Relaxed structures: AlB2N2P

A uniaxial stress strained AlB2N2P along [001]. Positive strain is tensile. Indices refer to the conventional cell of the ordered crystal (Cm). The atoms and the rest of the lattice relaxed, so that the only stress is the imposed one.

AlB2N2P (Cm), relaxed in LDA (SIESTA) (doubtful: the result may have an error that comes from the set-up or the analysis):
{"group": "Cm", "cell": {"a": 10.68, "b": 2.898, "c": 4.718, "beta": 100.73}, "sites": [["Al", "2a", 0.3625, 0, 0.4004], ["B", "2a", 0.1791, 0.5, 0.6435], ["B", "2a", 0.4789, 0.5, 0.0146], ["N", "2a", 0.2199, 0, 0.5744], ["N", "2a", 0.3931, 0.5, 0.2047], ["P", "2a", 0.033, 0.5, 0.829]]}

AlB2N2P (Cm), -0.5% uniaxial strain along [001], relaxed in PBE+D3(BJ) (VASP) (doubtful: the result may have an error that comes from the set-up or the analysis):
{"group": "Cm", "cell": {"a": 10.823, "b": 2.903, "c": 4.824, "beta": 97.86}, "sites": [["Al", "2a", 0.3656, 0, 0.4069], ["B", "2a", 0.177, 0.5, 0.642], ["B", "2a", 0.4774, 0.5, 0.0089], ["N", "2a", 0.2203, 0, 0.5778], ["N", "2a", 0.3977, 0.5, 0.211], ["P", "2a", 0.0287, 0.5, 0.8199]]}

AlB2N2P (Cm), -0.5% uniaxial strain along [001], relaxed in LDA (SIESTA) (doubtful: the result may have an error that comes from the set-up or the analysis):
{"group": "Cm", "cell": {"a": 10.69, "b": 2.899, "c": 4.691, "beta": 101.04}, "sites": [["Al", "2a", 0.3621, 0, 0.3998], ["B", "2a", 0.1793, 0.5, 0.6436], ["B", "2a", 0.4793, 0.5, 0.0153], ["N", "2a", 0.2198, 0, 0.574], ["N", "2a", 0.3926, 0.5, 0.2033], ["P", "2a", 0.0338, 0.5, 0.8305]]}

AlB2N2P (Cm), -1% uniaxial strain along [001], relaxed in PBE+D3(BJ) (VASP) (doubtful: the result may have an error that comes from the set-up or the analysis):
{"group": "Cm", "cell": {"a": 10.826, "b": 2.904, "c": 4.799, "beta": 98.2}, "sites": [["Al", "2a", 0.3651, 0, 0.4062], ["B", "2a", 0.1771, 0.5, 0.6422], ["B", "2a", 0.4777, 0.5, 0.0095], ["N", "2a", 0.2202, 0, 0.5774], ["N", "2a", 0.3971, 0.5, 0.2098], ["P", "2a", 0.0295, 0.5, 0.8214]]}

AlB2N2P (Cm), -1% uniaxial strain along [001], relaxed in LDA (SIESTA) (doubtful: the result may have an error that comes from the set-up or the analysis):
{"group": "Cm", "cell": {"a": 10.7, "b": 2.9, "c": 4.668, "beta": 101.28}, "sites": [["Al", "2a", 0.3617, 0, 0.3994], ["B", "2a", 0.1793, 0.5, 0.6437], ["B", "2a", 0.4795, 0.5, 0.0159], ["N", "2a", 0.2197, 0, 0.5736], ["N", "2a", 0.3921, 0.5, 0.2022], ["P", "2a", 0.0344, 0.5, 0.8317]]}

AlB2N2P (Cm), -1.5% uniaxial strain along [001], relaxed in PBE+D3(BJ) (VASP) (doubtful: the result may have an error that comes from the set-up or the analysis):
{"group": "Cm", "cell": {"a": 10.831, "b": 2.905, "c": 4.775, "beta": 98.53}, "sites": [["Al", "2a", 0.3647, 0, 0.4055], ["B", "2a", 0.1772, 0.5, 0.6424], ["B", "2a", 0.4779, 0.5, 0.0101], ["N", "2a", 0.2202, 0, 0.5771], ["N", "2a", 0.3964, 0.5, 0.2086], ["P", "2a", 0.0303, 0.5, 0.8229]]}

AlB2N2P (Cm), -1.5% uniaxial strain along [001], relaxed in LDA (SIESTA) (doubtful: the result may have an error that comes from the set-up or the analysis):
{"group": "Cm", "cell": {"a": 10.714, "b": 2.9, "c": 4.645, "beta": 101.48}, "sites": [["Al", "2a", 0.3614, 0, 0.3989], ["B", "2a", 0.1795, 0.5, 0.6439], ["B", "2a", 0.4797, 0.5, 0.0164], ["N", "2a", 0.2196, 0, 0.5735], ["N", "2a", 0.3915, 0.5, 0.2011], ["P", "2a", 0.035, 0.5, 0.8328]]}

AlB2N2P (Cm), -1.5% uniaxial strain along [001], other dimensions held, relaxed in PBE+D3(BJ) (VASP) (doubtful: the result may have an error that comes from the set-up or the analysis):
{"group": "Cm", "cell": {"a": 10.817, "b": 2.903, "c": 4.775, "beta": 97.4}, "sites": [["Al", "2a", 0.3659, 0, 0.4082], ["B", "2a", 0.1773, 0.5, 0.642], ["B", "2a", 0.4774, 0.5, 0.008], ["N", "2a", 0.2206, 0, 0.579], ["N", "2a", 0.3968, 0.5, 0.2107], ["P", "2a", 0.0288, 0.5, 0.8188]]}

AlB2N2P (Cm), -1.5% uniaxial strain along [001], other dimensions held, relaxed in LDA (SIESTA) (doubtful: the result may have an error that comes from the set-up or the analysis):
{"group": "Cm", "cell": {"a": 10.68, "b": 2.898, "c": 4.643, "beta": 100.65}, "sites": [["Al", "2a", 0.3623, 0, 0.4007], ["B", "2a", 0.1797, 0.5, 0.644], ["B", "2a", 0.4792, 0.5, 0.0147], ["N", "2a", 0.2201, 0, 0.5752], ["N", "2a", 0.3913, 0.5, 0.202], ["P", "2a", 0.0341, 0.5, 0.83]]}
